Relaxed structures from a DFT study of Pd on Hf's site in HfO2 (P21/c)

They can include metastable forms and reference structures, such as a clean host or a free molecule. Learned potentials proposed many of the starting structures, and made any amorphous part.

A periodic cell (Hf23O48Pd, charge -1, net moment 1 μB), relaxed in DD-RSH-CAM:
72
Lattice="5.9776 -5.1817 -5.2301 5.9776 5.1817 -5.2301 3.3847 0 10.4407" pbc="T T T"
O 8.47 0.899 -7.045
Hf 10.184 -0.224 -6.767
Hf 7.303 -2.836 -6.299
Hf 7.297 2.414 -6.306
O 9.006 -1.694 -6.019
O 10.855 1.258 -5.369
O 11.312 -1.261 -5.097
O 6.199 -1.21 -5.114
O 6.2 4.018 -5.073
O 8.019 -3.427 -4.457
O 8.04 1.734 -4.427
Hf 9.703 -2.401 -4.155
Hf 9.77 2.787 -4.166
Hf 6.87 0.22 -3.711
Hf 11.984 0.197 -3.713
O 8.586 -0.858 -3.408
O 5.332 -3.909 -2.768
O 10.414 1.329 -2.753
O 5.31 1.289 -2.749
O 5.787 -1.363 -2.511
O 10.883 -1.331 -2.49
O 5.693 3.741 -2.427
O 12.714 0.88 -1.851
O 7.667 -4.293 -1.808
O 2.522 0.875 -1.842
O 7.614 0.871 -1.817
Hf 4.213 -0.227 -1.552
Hf 9.328 -0.215 -1.534
Hf 14.462 -0.17 -1.518
Hf 6.435 -2.81 -1.119
Hf 6.431 2.352 -1.074
O 3.051 -1.723 -0.798
O 8.15 -1.722 -0.81
O 8.143 3.475 -0.8
O 4.881 1.239 -0.125
O 9.988 1.262 -0.132
O 5.361 -1.272 0.098
O 10.451 -1.256 0.114
O 7.186 -3.484 0.764
O 7.192 1.706 0.798
O 12.297 1.704 0.774
Hf 8.898 -2.385 1.072
Hf 8.89 2.817 1.087
Hf 6.008 0.209 1.518
Hf 11.114 0.219 1.523
O 2.678 -0.876 1.824
O 7.714 -0.89 1.812
O 12.801 -0.883 1.814
Pd 0.988 0.091 1.779
O 7.714 4.302 1.817
O 9.59 -3.871 2.419
O 4.458 1.326 2.482
O 9.554 1.342 2.482
O 4.937 -1.343 2.721
O 10.007 -1.336 2.722
O 10.029 3.855 2.724
O 6.765 0.898 3.382
Hf 3.394 -0.231 3.701
Hf 8.463 -0.211 3.695
Hf 5.592 -2.813 4.136
Hf 5.598 2.39 4.126
O 7.239 -1.656 4.436
O 7.291 3.499 4.432
O 8.986 -3.748 4.899
O 4.039 1.259 5.074
O 9.13 1.298 5.087
O 4.474 -1.258 5.335
O 6.347 1.716 5.995
Hf 8.075 -2.429 6.268
Hf 8.055 2.848 6.304
Hf 5.182 0.214 6.726
O 6.863 -0.908 7.034

A periodic cell (Hf23O48Pd, charge -2), relaxed in DD-RSH-CAM:
72
Lattice="5.9776 -5.1817 -5.2301 5.9776 5.1817 -5.2301 3.3847 0 10.4407" pbc="T T T"
O 8.437 0.816 -7.036
Hf 10.265 -0.184 -6.81
Hf 7.369 -2.775 -6.314
Hf 7.312 2.349 -6.327
O 9.047 -1.684 -6.037
O 10.862 1.243 -5.287
O 6.157 3.787 -5.177
O 6.22 -1.276 -5.123
O 11.368 -1.243 -5.096
O 8.052 -3.285 -4.389
O 8.043 1.739 -4.428
Hf 9.789 -2.339 -4.155
Hf 9.773 2.814 -4.156
Hf 4.694 -2.441 -4.105
Hf 6.885 0.196 -3.723
Hf 11.988 0.235 -3.695
O 8.642 -0.813 -3.427
O 5.317 1.258 -2.767
O 10.429 1.35 -2.714
O 5.115 -3.726 -2.584
O 5.838 -1.321 -2.524
O 10.902 -1.32 -2.49
O 5.629 3.69 -2.43
O 2.56 0.899 -1.844
O 7.614 0.868 -1.825
O 12.735 0.863 -1.808
O 7.613 -4.296 -1.618
Hf 4.242 -0.238 -1.556
Hf 14.442 -0.243 -1.555
Hf 9.324 -0.209 -1.528
Hf 6.432 -2.84 -1.113
Hf 6.429 2.366 -1.104
O 3.062 -1.755 -0.84
O 8.164 -1.705 -0.804
O 8.171 3.421 -0.84
O 4.878 1.256 -0.133
O 9.987 1.257 -0.124
O 10.462 -1.259 0.112
O 5.348 -1.243 0.095
Pd 1.193 0.161 0.799
O 7.178 1.72 0.809
O 12.287 1.721 0.786
O 7.152 -3.405 0.867
Hf 8.893 -2.387 1.07
Hf 8.9 2.799 1.054
Hf 6 0.204 1.524
Hf 11.126 0.212 1.514
O 2.697 -0.796 1.713
O 7.736 -0.856 1.797
O 12.816 -0.871 1.768
O 7.739 4.317 1.79
O 9.588 -3.868 2.466
O 9.547 1.337 2.474
O 4.464 1.36 2.483
O 4.935 -1.338 2.705
O 10.02 -1.347 2.716
O 10.047 3.841 2.7
O 6.75 0.858 3.408
Hf 3.251 -0.177 3.629
Hf 8.461 -0.236 3.694
Hf 5.577 -2.787 4.134
Hf 5.577 2.366 4.136
O 7.303 -1.741 4.406
O 7.262 3.466 4.407
O 9.13 -3.932 5.047
O 9.139 1.21 5.084
O 4.024 1.255 5.099
O 4.482 -1.261 5.327
O 6.331 1.698 6.002
Hf 8.044 2.81 6.328
Hf 5.158 0.201 6.727
O 6.875 -0.906 7.02

A periodic cell (Hf23O48Pd, charge -3, net moment 1 μB), relaxed in DD-RSH-CAM:
72
Lattice="5.9776 -5.1817 -5.2301 5.9776 5.1817 -5.2301 3.3847 0 10.4407" pbc="T T T"
O 8.439 0.81 -7.037
Hf 10.27 -0.192 -6.816
Hf 7.356 -2.81 -6.268
Hf 7.307 2.363 -6.331
O 9.059 -1.683 -6.062
O 10.883 1.221 -5.295
O 6.082 3.719 -5.279
O 6.221 -1.259 -5.123
O 11.38 -1.248 -5.105
O 8.044 -3.181 -4.384
O 8.038 1.742 -4.436
Hf 9.778 -2.333 -4.163
Hf 4.709 -2.453 -4.12
Hf 9.794 2.797 -4.15
Hf 6.88 0.202 -3.728
Hf 11.988 0.229 -3.697
O 8.655 -0.773 -3.433
O 5.315 1.256 -2.77
O 10.422 1.348 -2.712
O 5.116 -3.724 -2.58
O 5.848 -1.321 -2.524
O 10.894 -1.317 -2.491
O 5.627 3.68 -2.441
O 2.56 0.894 -1.846
O 7.613 0.869 -1.819
O 12.718 0.866 -1.819
O 7.63 -4.308 -1.582
Hf 4.24 -0.245 -1.561
Hf 9.325 -0.205 -1.527
Hf 14.453 -0.222 -1.542
Hf 6.438 -2.85 -1.119
Hf 6.419 2.363 -1.104
O 3.072 -1.762 -0.837
O 8.168 -1.711 -0.81
O 8.159 3.414 -0.817
O 4.876 1.25 -0.133
O 9.985 1.26 -0.123
O 10.456 -1.254 0.118
O 5.356 -1.249 0.091
O 7.179 1.718 0.809
O 12.278 1.729 0.796
O 7.153 -3.398 0.876
Pd 1.161 0.122 0.875
Hf 8.903 -2.391 1.076
Hf 8.899 2.803 1.06
Hf 6.003 0.2 1.527
Hf 11.125 0.213 1.52
O 2.787 -0.902 1.825
O 12.819 -0.861 1.758
O 7.751 -0.849 1.788
O 7.736 4.317 1.797
O 9.593 -3.884 2.446
O 4.463 1.35 2.481
O 9.548 1.34 2.476
O 10.022 -1.359 2.723
O 5.036 -1.345 2.721
O 10.059 3.845 2.675
O 6.768 0.883 3.395
Hf 3.266 -0.202 3.646
Hf 8.468 -0.24 3.695
Hf 5.588 -2.788 4.135
Hf 5.57 2.368 4.126
O 7.275 -1.693 4.424
O 7.198 3.512 4.412
O 8.992 -3.826 4.964
O 9.135 1.192 5.084
O 4.036 1.268 5.107
O 4.473 -1.259 5.32
O 6.341 1.692 5.989
Hf 8.039 2.812 6.307
Hf 5.163 0.197 6.725
O 6.878 -0.906 7.024

A periodic cell (Hf23O48Pd, charge -4), relaxed in DD-RSH-CAM:
72
Lattice="5.9776 -5.1817 -5.2301 5.9776 5.1817 -5.2301 3.3847 0 10.4407" pbc="T T T"
O 8.418 0.823 -7.043
Hf 10.253 -0.195 -6.8
Hf 7.324 -2.837 -6.364
Hf 7.301 2.401 -6.311
O 9.027 -1.66 -6.087
O 10.838 1.209 -5.264
O 6.132 3.803 -5.281
O 6.25 -1.267 -5.13
O 11.347 -1.29 -5.098
O 8.191 -3.45 -4.698
O 8.042 1.714 -4.436
Hf 9.747 -2.376 -4.204
Hf 9.774 2.801 -4.129
Hf 6.876 0.189 -3.731
Hf 12.023 0.227 -3.735
O 8.616 -0.86 -3.434
Pd 7.474 -4.132 -3.022
O 5.328 1.282 -2.788
O 10.411 1.329 -2.704
O 5.004 -3.693 -2.551
O 5.814 -1.299 -2.521
O 10.9 -1.311 -2.501
O 5.633 3.699 -2.441
O 2.549 0.877 -1.928
O 7.608 0.825 -1.818
O 12.709 0.825 -1.811
Hf 4.225 -0.24 -1.58
Hf 9.342 -0.224 -1.542
Hf 14.488 -0.211 -1.526
Hf 6.406 -2.823 -1.05
Hf 6.43 2.36 -1.12
O 7.359 -4.625 -1.041
O 3.057 -1.734 -0.822
O 8.166 -1.747 -0.803
O 8.226 3.296 -0.841
O 4.907 1.231 -0.173
O 10 1.24 -0.119
O 10.462 -1.252 0.094
O 5.339 -1.248 0.087
O 7.17 1.737 0.817
O 12.292 1.731 0.77
O 7.073 -3.249 1.025
Hf 8.89 -2.372 1.072
Hf 8.907 2.791 1.061
Hf 6.011 0.2 1.521
Hf 11.137 0.225 1.517
O 12.825 -0.851 1.74
O 7.793 -0.782 1.765
O 7.767 4.338 1.758
O 2.742 -0.99 1.892
O 9.599 -3.871 2.405
O 4.533 1.355 2.451
O 9.548 1.358 2.479
O 5.053 -1.346 2.722
O 10.017 -1.343 2.686
O 10.075 3.857 2.659
O 6.786 0.879 3.405
Hf 3.225 -0.243 3.667
Hf 8.477 -0.22 3.687
Hf 5.604 -2.806 4.109
Hf 5.586 2.376 4.108
O 7.295 -1.701 4.385
O 7.233 3.504 4.382
O 9.028 -3.803 4.914
O 9.133 1.211 5.085
O 4.029 1.271 5.064
O 4.483 -1.267 5.31
O 6.352 1.718 5.97
Hf 8.115 -2.471 6.296
Hf 8.087 2.86 6.276
Hf 5.188 0.203 6.673
O 6.891 -0.906 6.976
